Relaxed structures: In8TeS3Se4

In In8TeS3Se4, every In atom was replaced by Au or Tl. Each began in the structure of In8TeS3Se4, and the atoms and the lattice relaxed within its symmetry.

In8TeS3Se4 (P3m1), relaxed in LDA (SIESTA):
{"group": "P3m1", "cell": {"a": 3.985, "c": 32.755}, "sites": [["In", "1a", 0, 0, 0.3299], ["In", "1a", 0, 0, 0.4139], ["In", "1a", 0, 0, 0.8308], ["In", "1a", 0, 0, 0.9149], ["In", "1c", "2/3", "1/3", 0.0759], ["In", "1c", "2/3", "1/3", 0.1601], ["In", "1c", "2/3", "1/3", 0.5958], ["In", "1c", "2/3", "1/3", 0.6796], ["S", "1a", 0, 0, 0.042], ["S", "1a", 0, 0, 0.7135], ["S", "1c", "2/3", "1/3", 0.797], ["Se", "1a", 0, 0, 0.1998], ["Se", "1c", "2/3", "1/3", 0.2903], ["Se", "1c", "2/3", "1/3", 0.4537], ["Se", "1c", "2/3", "1/3", 0.9544], ["Te", "1a", 0, 0, 0.5484]]}

Au8TeS3Se4 (P3m1), unstable to distortion according to a learned potential, relaxed in PBE+D3(BJ) (VASP):
{"group": "P3m1", "cell": {"a": 4.305, "c": 23.894}, "sites": [["Au", "1a", 0, 0, 0.3057], ["Au", "1a", 0, 0, 0.4278], ["Au", "1a", 0, 0, 0.821], ["Au", "1a", 0, 0, 0.9394], ["Au", "1c", "2/3", "1/3", 0.0614], ["Au", "1c", "2/3", "1/3", 0.1828], ["Au", "1c", "2/3", "1/3", 0.5441], ["Au", "1c", "2/3", "1/3", 0.7109], ["S", "1a", 0, 0, 0.0704], ["S", "1a", 0, 0, 0.6868], ["S", "1c", "2/3", "1/3", 0.8159], ["Se", "1a", 0, 0, 0.1679], ["Se", "1c", "2/3", "1/3", 0.2927], ["Se", "1c", "2/3", "1/3", 0.4375], ["Se", "1c", "2/3", "1/3", 0.9515], ["Te", "1a", 0, 0, 0.5841]]}

Au8TeS3Se4 (P3m1), unstable to distortion according to a learned potential, relaxed in LDA (SIESTA):
{"group": "P3m1", "cell": {"a": 4.31, "c": 23.399}, "sites": [["Au", "1a", 0, 0, 0.3091], ["Au", "1a", 0, 0, 0.4319], ["Au", "1a", 0, 0, 0.8199], ["Au", "1a", 0, 0, 0.9386], ["Au", "1c", "2/3", "1/3", 0.061], ["Au", "1c", "2/3", "1/3", 0.182], ["Au", "1c", "2/3", "1/3", 0.5433], ["Au", "1c", "2/3", "1/3", 0.7109], ["S", "1a", 0, 0, 0.0662], ["S", "1a", 0, 0, 0.6908], ["S", "1c", "2/3", "1/3", 0.8176], ["Se", "1a", 0, 0, 0.1677], ["Se", "1c", "2/3", "1/3", 0.2933], ["Se", "1c", "2/3", "1/3", 0.4349], ["Se", "1c", "2/3", "1/3", 0.9485], ["Te", "1a", 0, 0, 0.5843]]}

Tl8TeS3Se4 (P3m1), relaxed in PBE+D3(BJ) (VASP):
{"group": "P3m1", "cell": {"a": 4.175, "c": 32.721}, "sites": [["S", "1a", 0, 0, 0.0412], ["S", "1a", 0, 0, 0.7136], ["S", "1c", "2/3", "1/3", 0.7955], ["Se", "1a", 0, 0, 0.2033], ["Se", "1c", "2/3", "1/3", 0.288], ["Se", "1c", "2/3", "1/3", 0.4568], ["Se", "1c", "2/3", "1/3", 0.957], ["Te", "1a", 0, 0, 0.5437], ["Tl", "1a", 0, 0, 0.328], ["Tl", "1a", 0, 0, 0.4162], ["Tl", "1a", 0, 0, 0.8291], ["Tl", "1a", 0, 0, 0.9173], ["Tl", "1c", "2/3", "1/3", 0.075], ["Tl", "1c", "2/3", "1/3", 0.1633], ["Tl", "1c", "2/3", "1/3", 0.5921], ["Tl", "1c", "2/3", "1/3", 0.6801]]}

Tl8TeS3Se4 (P3m1), relaxed in LDA (SIESTA):
{"group": "P3m1", "cell": {"a": 4.125, "c": 32.344}, "sites": [["S", "1a", 0, 0, 0.0394], ["S", "1a", 0, 0, 0.7159], ["S", "1c", "2/3", "1/3", 0.7944], ["Se", "1a", 0, 0, 0.2031], ["Se", "1c", "2/3", "1/3", 0.2871], ["Se", "1c", "2/3", "1/3", 0.4573], ["Se", "1c", "2/3", "1/3", 0.9574], ["Te", "1a", 0, 0, 0.5445], ["Tl", "1a", 0, 0, 0.328], ["Tl", "1a", 0, 0, 0.4158], ["Tl", "1a", 0, 0, 0.829], ["Tl", "1a", 0, 0, 0.9168], ["Tl", "1c", "2/3", "1/3", 0.0743], ["Tl", "1c", "2/3", "1/3", 0.1621], ["Tl", "1c", "2/3", "1/3", 0.5936], ["Tl", "1c", "2/3", "1/3", 0.6813]]}

Tl8TeS3Se4 (P3m1), held on the lattice of In8TeS3Se4, relaxed in r2SCAN+D3(BJ) (VASP):
{"group": "P3m1", "cell": {"a": 4.005, "c": 33.579}, "sites": [["S", "1a", 0, 0, 0.0415], ["S", "1a", 0, 0, 0.7136], ["S", "1c", "2/3", "1/3", 0.7962], ["Se", "1a", 0, 0, 0.2022], ["Se", "1c", "2/3", "1/3", 0.2886], ["Se", "1c", "2/3", "1/3", 0.4549], ["Se", "1c", "2/3", "1/3", 0.9565], ["Te", "1a", 0, 0, 0.5452], ["Tl", "1a", 0, 0, 0.3295], ["Tl", "1a", 0, 0, 0.4136], ["Tl", "1a", 0, 0, 0.8316], ["Tl", "1a", 0, 0, 0.9158], ["Tl", "1c", "2/3", "1/3", 0.077], ["Tl", "1c", "2/3", "1/3", 0.1612], ["Tl", "1c", "2/3", "1/3", 0.5943], ["Tl", "1c", "2/3", "1/3", 0.6783]]}

Tl8TeS3Se4 (P3m1), held on the lattice of In8TeS3Se4, relaxed in PBE+D3(BJ) (VASP):
{"group": "P3m1", "cell": {"a": 4.013, "c": 33.214}, "sites": [["S", "1a", 0, 0, 0.0401], ["S", "1a", 0, 0, 0.7147], ["S", "1c", "2/3", "1/3", 0.7945], ["Se", "1a", 0, 0, 0.2049], ["Se", "1c", "2/3", "1/3", 0.2865], ["Se", "1c", "2/3", "1/3", 0.4578], ["Se", "1c", "2/3", "1/3", 0.9586], ["Te", "1a", 0, 0, 0.5412], ["Tl", "1a", 0, 0, 0.3287], ["Tl", "1a", 0, 0, 0.4148], ["Tl", "1a", 0, 0, 0.8309], ["Tl", "1a", 0, 0, 0.9167], ["Tl", "1c", "2/3", "1/3", 0.0767], ["Tl", "1c", "2/3", "1/3", 0.1627], ["Tl", "1c", "2/3", "1/3", 0.5926], ["Tl", "1c", "2/3", "1/3", 0.6786]]}

Tl8TeS3Se4 (P3m1), held on the lattice of In8TeS3Se4, relaxed in LDA (SIESTA):
{"group": "P3m1", "cell": {"a": 3.985, "c": 32.753}, "sites": [["S", "1a", 0, 0, 0.0385], ["S", "1a", 0, 0, 0.7169], ["S", "1c", "2/3", "1/3", 0.7935], ["Se", "1a", 0, 0, 0.2045], ["Se", "1c", "2/3", "1/3", 0.2856], ["Se", "1c", "2/3", "1/3", 0.4584], ["Se", "1c", "2/3", "1/3", 0.959], ["Te", "1a", 0, 0, 0.5421], ["Tl", "1a", 0, 0, 0.3285], ["Tl", "1a", 0, 0, 0.4146], ["Tl", "1a", 0, 0, 0.8306], ["Tl", "1a", 0, 0, 0.9164], ["Tl", "1c", "2/3", "1/3", 0.0757], ["Tl", "1c", "2/3", "1/3", 0.1616], ["Tl", "1c", "2/3", "1/3", 0.594], ["Tl", "1c", "2/3", "1/3", 0.6801]]}
